Computed properties of NaLiCaMgBr6 (R3)

This crystal was modelled from Li2CaMgCl6 (R3) by replacing Cl by Br, then replacing 50% of the Li by Na in an ordered pattern.

VASP relaxed the cell in HSE06, with PBE PAW potentials (Li_sv, Na_pv, Mg, Ca_sv, Br), a 520 eV cutoff, Gaussian smearing of 0.02 eV, 25% exact exchange screened at 0.2 1/Å, and energies, forces and stresses corrected to twice the k-points along each axis by r2SCAN's change. That geometry also served for G0W0@HSE06 (VASP).

Computing times, on virtual CPUs of a shared Intel Xeon server
Method | k-points | One run
HSE06 (VASP) | 3×3×3 | not given
r2SCAN (VASP) | 5×5×5 | not given
OFR2 (VASP) | 5×5×5 | not given
MS2 (GPAW) | 5×5×5 | 11 min on 2 CPUs
sX-LDA (VASP) | 3×3×3 | not given
G0W0@HSE06 (VASP) | 2×2×2 | not given
evGW0@r2SCAN (VASP) | 2×2×2 | not given
One run is the wall time to compute the 10-atom cell from scratch, at fixed geometry with those k-points, plus any analysis of its bands, orbitals and charges, which differs between methods. Semilocal runs correct the energies, forces and stresses of HSE06 (VASP) for a coarse k-mesh, and a single run's time leaves them out.

The G0W0@HSE06 gap is rough, as its basis and k-mesh aren't fully converged. The formation energy's elemental references include the Br2 molecule.

The crystal is trigonal (R3). Its primitive cell in extended XYZ format, in Å:
10
Lattice="3.551 2.0502 6.3922 -3.551 2.0502 6.3922 0 -4.1003 6.3922" pbc="T T T"
Na 0 0 0.047
Li 0 0 9.51
Mg 0 0 5.876
Br -1.258 2.121 10.885
Br 2.466 0.029 10.885
Br -1.208 -2.15 10.885
Br -2.074 -0.079 7.645
Br 0.969 1.835 7.645
Br 1.105 -1.757 7.645
Ca 0 0 15.499

Method | Band gap (eV) | Formation energy (eV/atom) | Volume per atom (Å³) | Harmonic-mean electron mass (m_e)
HSE06 | 5.48 | −1.850 | 27.92 | 0.332
G0W0@HSE06 | 6.99 | n/a | n/a | n/a

In HSE06 the gap is direct; the valence edge is mainly Br p; the conduction edge is mainly Br s and Mg s. The self-consistent evGW0@r2SCAN in the program VASP gives a band gap of 7.11 eV.

At 0 K, the machine-learned potential PET-MAD-S 1.6 finds no imaginary vibration in a supercell of 80 atoms. Its HSE06 energy of mixing from Li2CaMgBr6 and Na2CaMgBr6 in the R3 structure is +7 meV/atom.